Relaxed structures: Zr3N2O3

Biaxial strain was applied to Zr3N2O3 in the (001) plane. Positive strain is tensile. Indices refer to the conventional cell of the ordered crystal (Cmcm). The atoms and the rest of the lattice relaxed, so that the only stress is the imposed one.

Zr3N2O3 (Cmcm), relaxed in PBE (VASP):
{"group": "Cmcm", "cell": {"a": 4.063, "b": 10.692, "c": 10.699}, "sites": [["N", "8f", 0, 0.2986, 0.5789], ["O", "4c", 0, 0.2471, 0.25], ["O", "8f", 0, 0.0434, 0.6157], ["Zr", "4c", 0, 0.191, 0.75], ["Zr", "8f", 0, 0.1436, 0.057]]}

Zr3N2O3 (Cmcm), -1.2% biaxial strain in the (001) plane, relaxed in PBE (VASP):
{"group": "Cmcm", "cell": {"a": 4.014, "b": 10.564, "c": 10.793}, "sites": [["N", "8f", 0, 0.2984, 0.5796], ["O", "4c", 0, 0.2455, 0.25], ["O", "8f", 0, 0.0434, 0.6158], ["Zr", "4c", 0, 0.1909, 0.75], ["Zr", "8f", 0, 0.1434, 0.0568]]}

Zr3N2O3 (Cmcm), +1.2% biaxial strain in the (001) plane, relaxed in PBE (VASP):
{"group": "Cmcm", "cell": {"a": 4.111, "b": 10.821, "c": 10.615}, "sites": [["N", "8f", 0, 0.2985, 0.5783], ["O", "4c", 0, 0.2482, 0.25], ["O", "8f", 0, 0.0436, 0.6156], ["Zr", "4c", 0, 0.1912, 0.75], ["Zr", "8f", 0, 0.1439, 0.0571]]}

Zr3N2O3 (Cmcm), +2.4% biaxial strain in the (001) plane, relaxed in PBE (VASP):
{"group": "Cmcm", "cell": {"a": 4.16, "b": 10.949, "c": 10.54}, "sites": [["N", "8f", 0, 0.2983, 0.0776], ["O", "4c", 0, 0.2488, 0.75], ["O", "8f", 0, 0.044, 0.1154], ["Zr", "4c", 0, 0.1914, 0.25], ["Zr", "8f", 0, 0.1442, 0.5571]]}

Zr3N2O3 (Cmcm), +2.4% biaxial strain in the (001) plane, other dimensions held, relaxed in PBE (VASP):
{"group": "Cmcm", "cell": {"a": 4.16, "b": 10.949, "c": 10.699}, "sites": [["N", "8f", 0, 0.2973, 0.0782], ["O", "4c", 0, 0.2487, 0.75], ["O", "8f", 0, 0.0441, 0.1146], ["Zr", "4c", 0, 0.1912, 0.25], ["Zr", "8f", 0, 0.1444, 0.556]]}
